Relaxed structures: Al2TaNbO8

Biaxial strain was applied to Al2TaNbO8 in the (010) plane. Positive strain is tensile. Indices refer to the conventional cell of the ordered crystal (Cm). The atoms and the rest of the lattice relaxed, so that the only stress is the imposed one.

Al2TaNbO8 (Cm), -2% biaxial strain in the (010) plane, relaxed in PBE (VASP):
{"group": "Cm", "cell": {"a": 12.013, "b": 3.852, "c": 6.393, "beta": 107.74}, "sites": [["Al", "2a", 0.2037, 0, 0.8224], ["Al", "2a", 0.2966, 0.5, 0.1756], ["Nb", "2a", 0.394, 0.5, 0.7658], ["O", "2a", 0.0581, 0, 0.8648], ["O", "2a", 0.1398, 0.5, 0.2032], ["O", "2a", 0.1413, 0, 0.5285], ["O", "2a", 0.2357, 0.5, 0.857], ["O", "2a", 0.2642, 0, 0.1438], ["O", "2a", 0.3586, 0.5, 0.4728], ["O", "2a", 0.3603, 0, 0.7965], ["O", "2a", 0.4414, 0.5, 0.1371], ["Ta", "2a", 0.106, 0, 0.2323]]}

Al2TaNbO8 (Cm), -1% biaxial strain in the (010) plane, relaxed in PBE (VASP):
{"group": "Cm", "cell": {"a": 12.136, "b": 3.826, "c": 6.458, "beta": 107.74}, "sites": [["Al", "2a", 0.2024, 0, 0.8212], ["Al", "2a", 0.2979, 0.5, 0.1765], ["Nb", "2a", 0.3945, 0.5, 0.7651], ["O", "2a", 0.0575, 0, 0.8645], ["O", "2a", 0.141, 0, 0.5272], ["O", "2a", 0.1411, 0.5, 0.2036], ["O", "2a", 0.2367, 0.5, 0.858], ["O", "2a", 0.2631, 0, 0.143], ["O", "2a", 0.359, 0, 0.796], ["O", "2a", 0.3591, 0.5, 0.4741], ["O", "2a", 0.4422, 0.5, 0.1377], ["Ta", "2a", 0.1056, 0, 0.233]]}

Al2TaNbO8 (Cm), +1% biaxial strain in the (010) plane, relaxed in PBE (VASP):
{"group": "Cm", "cell": {"a": 12.381, "b": 3.776, "c": 6.589, "beta": 107.74}, "sites": [["Al", "2a", 0.2002, 0, 0.8192], ["Al", "2a", 0.3, 0.5, 0.1778], ["Nb", "2a", 0.3956, 0.5, 0.7632], ["O", "2a", 0.0561, 0, 0.8631], ["O", "2a", 0.1404, 0, 0.525], ["O", "2a", 0.1429, 0.5, 0.2043], ["O", "2a", 0.2383, 0.5, 0.8593], ["O", "2a", 0.2614, 0, 0.1421], ["O", "2a", 0.3571, 0, 0.7952], ["O", "2a", 0.3598, 0.5, 0.4764], ["O", "2a", 0.4436, 0.5, 0.1398], ["Ta", "2a", 0.1045, 0, 0.2347]]}

Al2TaNbO8 (Cm), +2% biaxial strain in the (010) plane, relaxed in PBE (VASP):
{"group": "Cm", "cell": {"a": 12.504, "b": 3.752, "c": 6.654, "beta": 107.74}, "sites": [["Al", "2a", 0.1993, 0, 0.8183], ["Al", "2a", 0.3009, 0.5, 0.1782], ["Nb", "2a", 0.3963, 0.5, 0.7619], ["O", "2a", 0.0554, 0, 0.8618], ["O", "2a", 0.1402, 0, 0.5241], ["O", "2a", 0.1434, 0.5, 0.2046], ["O", "2a", 0.2389, 0.5, 0.8598], ["O", "2a", 0.2608, 0, 0.1419], ["O", "2a", 0.3565, 0, 0.7947], ["O", "2a", 0.3602, 0.5, 0.4773], ["O", "2a", 0.4443, 0.5, 0.1414], ["Ta", "2a", 0.1039, 0, 0.236]]}

Al2TaNbO8 (Cm), +2% biaxial strain in the (010) plane, other dimensions held, relaxed in PBE (VASP):
{"group": "Cm", "cell": {"a": 12.504, "b": 3.801, "c": 6.654, "beta": 107.74}, "sites": [["Al", "2a", 0.2001, 0, 0.8185], ["Al", "2a", 0.3001, 0.5, 0.178], ["Nb", "2a", 0.3957, 0.5, 0.7627], ["O", "2a", 0.0552, 0, 0.8611], ["O", "2a", 0.1412, 0, 0.5237], ["O", "2a", 0.1427, 0.5, 0.2049], ["O", "2a", 0.2395, 0.5, 0.8606], ["O", "2a", 0.2602, 0, 0.1409], ["O", "2a", 0.3571, 0, 0.7945], ["O", "2a", 0.3592, 0.5, 0.4778], ["O", "2a", 0.4445, 0.5, 0.1421], ["Ta", "2a", 0.1045, 0, 0.2352]]}
